Ga4AlB3P8 (Pmm2)

This crystal was derived from Ga4AlB3N8 (Pmm2; itself made from BN by substitution) by replacing N by P.

Method
The geometry is from r2SCAN (VASP, 520 eV cutoff) under symmetry constraints. Single-point runs followed with the hybrid HSE06 (VASP). Values from PBEsol (VASP) follow a separate relaxation.

Computing times, on virtual CPUs of a shared Intel Xeon server
Method | k-points | One run
r2SCAN (VASP) | 8×4×3 | 3.6 min on 4 CPUs
PBEsol (VASP) | 8×4×3 | 3.4 min on 2 CPUs
r2SCAN+D4 (VASP) | 8×4×3 | 8.6 min on 2 CPUs
TASK (VASP) | 8×4×3 | 22 min on 2 CPUs
r2SCAN0 (VASP) | 4×2×2 | 6.6 min on 12 CPUs
HSE06 (VASP) | 4×2×2 | 6.8 min on 12 CPUs
One run is the wall time to compute the 16-atom cell from scratch, at fixed geometry with those k-points, plus any analysis of its bands, orbitals and charges, which differs between methods.

The formation energy's elemental references include orthorhombic P.

Structure
{"space_group": "Pmm2 (No. 25)", "abc_angstrom": [3.587, 7.209, 10.42], "angles": [90, 90, 90], "sites": [["B", "2g", 0, 0.238, 0.5098], ["B", "1c", 0.5, 0, 0.7261], ["P", "2h", 0.5, 0.2458, 0.129], ["P", "1a", 0, 0, 0.4029], ["P", "2h", 0.5, 0.2274, 0.6141], ["P", "1a", 0, 0, 0.834], ["P", "1b", 0, 0.5, 0.8705], ["P", "1b", 0, 0.5, 0.4103], ["Al", "1d", 0.5, 0.5, 0.7369], ["Ga", "2g", 0, 0.2363, 0.9905], ["Ga", "1c", 0.5, 0, 0.2663], ["Ga", "1d", 0.5, 0.5, 0.2664]]}

Properties
Method | Band gap (eV) | Formation energy (eV/atom) | Volume per atom (Å³) | Harmonic-mean electron mass (m_e)
r2SCAN | 0.65 | −0.323 | 16.84 | 0.357
HSE06 | 1.19 | n/a | n/a | n/a
PBEsol | 0.24 | −0.235 | 16.67 | n/a

In r2SCAN the gap is direct; the valence edge is mainly P p; the conduction edge is mainly B p and P s. r2SCAN0 typically makes a semiconductor's gap 0.7 eV too wide. The hybrid r2SCAN0 in the program VASP disagrees on the band gap, giving 2.01 eV.

Stability
At 0 K, the machine-learned potential PET-OMat-S finds no imaginary vibration in a supercell of 32 atoms.